Relaxed structures: GaAlB2N4

Biaxial strain was applied to GaAlB2N4 in the (001) plane. Positive strain is tensile. Indices refer to the conventional cell of the ordered crystal (Amm2). On the tetragonal axes of the simpler crystal in which Al and Ga aren't told apart, (001) is of the type {001}. The atoms and the rest of the lattice relaxed, so that the only stress is the imposed one.

GaAlB2N4 (Amm2), relaxed in optB86b-vdW (VASP):
{"group": "Amm2", "cell": {"a": 2.817, "b": 5.628, "c": 8.383}, "sites": [["Al", "2b", 0.5, 0, 0.5007], ["B", "4d", 0, 0.2483, 0.25], ["Ga", "2b", 0.5, 0, 0.9994], ["N", "2a", 0, 0, 0.1508], ["N", "2a", 0, 0, 0.6447], ["N", "4e", 0.5, 0.2449, 0.3523]]}

GaAlB2N4 (Amm2), relaxed in HSE06 (VASP):
{"group": "Amm2", "cell": {"a": 2.803, "b": 5.601, "c": 8.321}, "sites": [["Al", "2b", 0.5, 0, 0.5006], ["B", "4d", 0, 0.248, 0.25], ["Ga", "2b", 0.5, 0, 0.9994], ["N", "2a", 0, 0, 0.1503], ["N", "2a", 0, 0, 0.6446], ["N", "4e", 0.5, 0.2451, 0.3525]]}

GaAlB2N4 (Amm2), -0.75% biaxial strain in the (001) plane, relaxed in r2SCAN (VASP):
{"group": "Amm2", "cell": {"a": 2.792, "b": 5.578, "c": 8.386}, "sites": [["Al", "2b", 0.5, 0, 0.5006], ["B", "4d", 0, 0.2482, 0.25], ["Ga", "2b", 0.5, 0, 0.9994], ["N", "2a", 0, 0, 0.1506], ["N", "2a", 0, 0, 0.644], ["N", "4e", 0.5, 0.2448, 0.3527]]}

GaAlB2N4 (Amm2), -0.75% biaxial strain in the (001) plane, relaxed in PBEsol (Quantum ESPRESSO):
{"group": "Amm2", "cell": {"a": 2.784, "b": 5.563, "c": 8.401}, "sites": [["Al", "2b", 0.5, 0, 0.5005], ["B", "4d", 0, 0.2487, 0.25], ["Ga", "2b", 0.5, 0, 0.9995], ["N", "2a", 0, 0, 0.1512], ["N", "2a", 0, 0, 0.6454], ["N", "4e", 0.5, 0.2453, 0.3517]]}

GaAlB2N4 (Amm2), -0.75% biaxial strain in the (001) plane, relaxed in optB86b-vdW (VASP):
{"group": "Amm2", "cell": {"a": 2.796, "b": 5.586, "c": 8.424}, "sites": [["Al", "2b", 0.5, 0, 0.5006], ["B", "4d", 0, 0.2486, 0.25], ["Ga", "2b", 0.5, 0, 0.9995], ["N", "2a", 0, 0, 0.151], ["N", "2a", 0, 0, 0.6447], ["N", "4e", 0.5, 0.245, 0.3521]]}

GaAlB2N4 (Amm2), -0.75% biaxial strain in the (001) plane, relaxed in HSE06 (VASP):
{"group": "Amm2", "cell": {"a": 2.781, "b": 5.559, "c": 8.362}, "sites": [["Al", "2b", 0.5, 0, 0.5005], ["B", "4d", 0, 0.2483, 0.25], ["Ga", "2b", 0.5, 0, 0.9995], ["N", "2a", 0, 0, 0.1505], ["N", "2a", 0, 0, 0.6447], ["N", "4e", 0.5, 0.2452, 0.3524]]}

GaAlB2N4 (Amm2), -1.5% biaxial strain in the (001) plane, relaxed in r2SCAN (VASP):
{"group": "Amm2", "cell": {"a": 2.771, "b": 5.536, "c": 8.427}, "sites": [["Al", "2b", 0.5, 0, 0.5005], ["B", "4d", 0, 0.2484, 0.25], ["Ga", "2b", 0.5, 0, 0.9996], ["N", "2a", 0, 0, 0.1508], ["N", "2a", 0, 0, 0.6441], ["N", "4e", 0.5, 0.2449, 0.3525]]}

GaAlB2N4 (Amm2), -1.5% biaxial strain in the (001) plane, relaxed in PBEsol (Quantum ESPRESSO):
{"group": "Amm2", "cell": {"a": 2.763, "b": 5.521, "c": 8.442}, "sites": [["Al", "2b", 0.5, 0, 0.5004], ["B", "4d", 0, 0.2489, 0.25], ["Ga", "2b", 0.5, 0, 0.9997], ["N", "2a", 0, 0, 0.1514], ["N", "2a", 0, 0, 0.6455], ["N", "4e", 0.5, 0.2454, 0.3516]]}

GaAlB2N4 (Amm2), -1.5% biaxial strain in the (001) plane, relaxed in optB86b-vdW (VASP):
{"group": "Amm2", "cell": {"a": 2.775, "b": 5.544, "c": 8.465}, "sites": [["Al", "2b", 0.5, 0, 0.5004], ["B", "4d", 0, 0.2488, 0.25], ["Ga", "2b", 0.5, 0, 0.9996], ["N", "2a", 0, 0, 0.1512], ["N", "2a", 0, 0, 0.6448], ["N", "4e", 0.5, 0.2451, 0.352]]}

GaAlB2N4 (Amm2), -1.5% biaxial strain in the (001) plane, relaxed in HSE06 (VASP):
{"group": "Amm2", "cell": {"a": 2.76, "b": 5.517, "c": 8.402}, "sites": [["Al", "2b", 0.5, 0, 0.5004], ["B", "4d", 0, 0.2485, 0.25], ["Ga", "2b", 0.5, 0, 0.9997], ["N", "2a", 0, 0, 0.1507], ["N", "2a", 0, 0, 0.6448], ["N", "4e", 0.5, 0.2453, 0.3523]]}

GaAlB2N4 (Amm2), -2.25% biaxial strain in the (001) plane, relaxed in r2SCAN (VASP):
{"group": "Amm2", "cell": {"a": 2.749, "b": 5.494, "c": 8.466}, "sites": [["Al", "2b", 0.5, 0, 0.5003], ["B", "4d", 0, 0.2487, 0.25], ["Ga", "2b", 0.5, 0, 0.9997], ["N", "2a", 0, 0, 0.1511], ["N", "2a", 0, 0, 0.6442], ["N", "4e", 0.5, 0.245, 0.3524]]}

GaAlB2N4 (Amm2), -2.25% biaxial strain in the (001) plane, relaxed in PBEsol (Quantum ESPRESSO):
{"group": "Amm2", "cell": {"a": 2.742, "b": 5.478, "c": 8.483}, "sites": [["Al", "2b", 0.5, 0, 0.5003], ["B", "4d", 0, 0.2491, 0.25], ["Ga", "2b", 0.5, 0, 0.9998], ["N", "2a", 0, 0, 0.1516], ["N", "2a", 0, 0, 0.6455], ["N", "4e", 0.5, 0.2455, 0.3514]]}

GaAlB2N4 (Amm2), -2.25% biaxial strain in the (001) plane, relaxed in optB86b-vdW (VASP):
{"group": "Amm2", "cell": {"a": 2.754, "b": 5.502, "c": 8.505}, "sites": [["Al", "2b", 0.5, 0, 0.5003], ["B", "4d", 0, 0.249, 0.25], ["Ga", "2b", 0.5, 0, 0.9998], ["N", "2a", 0, 0, 0.1514], ["N", "2a", 0, 0, 0.6448], ["N", "4e", 0.5, 0.2452, 0.3519]]}

GaAlB2N4 (Amm2), -2.25% biaxial strain in the (001) plane, relaxed in HSE06 (VASP):
{"group": "Amm2", "cell": {"a": 2.739, "b": 5.475, "c": 8.442}, "sites": [["Al", "2b", 0.5, 0, 0.5002], ["B", "4d", 0, 0.2487, 0.25], ["Ga", "2b", 0.5, 0, 0.9998], ["N", "2a", 0, 0, 0.151], ["N", "2a", 0, 0, 0.6448], ["N", "4e", 0.5, 0.2454, 0.3521]]}

GaAlB2N4 (Amm2), -2.25% biaxial strain in the (001) plane, other dimensions held, relaxed in r2SCAN (VASP):
{"group": "Amm2", "cell": {"a": 2.749, "b": 5.494, "c": 8.345}, "sites": [["Al", "2b", 0.5, 0, 0.5005], ["B", "4d", 0, 0.2486, 0.25], ["Ga", "2b", 0.5, 0, 0.9995], ["N", "2a", 0, 0, 0.151], ["N", "2a", 0, 0, 0.6444], ["N", "4e", 0.5, 0.2448, 0.3523]]}

GaAlB2N4 (Amm2), -2.25% biaxial strain in the (001) plane, other dimensions held, relaxed in PBEsol (Quantum ESPRESSO):
{"group": "Amm2", "cell": {"a": 2.742, "b": 5.478, "c": 8.359}, "sites": [["Al", "2b", 0.5, 0, 0.5004], ["B", "4d", 0, 0.249, 0.25], ["Ga", "2b", 0.5, 0, 0.9996], ["N", "2a", 0, 0, 0.1515], ["N", "2a", 0, 0, 0.6457], ["N", "4e", 0.5, 0.2453, 0.3514]]}

GaAlB2N4 (Amm2), -2.25% biaxial strain in the (001) plane, other dimensions held, relaxed in optB86b-vdW (VASP):
{"group": "Amm2", "cell": {"a": 2.754, "b": 5.502, "c": 8.383}, "sites": [["Al", "2b", 0.5, 0, 0.5005], ["B", "4d", 0, 0.2489, 0.25], ["Ga", "2b", 0.5, 0, 0.9996], ["N", "2a", 0, 0, 0.1514], ["N", "2a", 0, 0, 0.645], ["N", "4e", 0.5, 0.2451, 0.3518]]}

GaAlB2N4 (Amm2), -2.25% biaxial strain in the (001) plane, other dimensions held, relaxed in HSE06 (VASP):
{"group": "Amm2", "cell": {"a": 2.739, "b": 5.475, "c": 8.32}, "sites": [["Al", "2b", 0.5, 0, 0.5004], ["B", "4d", 0, 0.2486, 0.25], ["Ga", "2b", 0.5, 0, 0.9997], ["N", "2a", 0, 0, 0.1509], ["N", "2a", 0, 0, 0.645], ["N", "4e", 0.5, 0.2453, 0.3521]]}
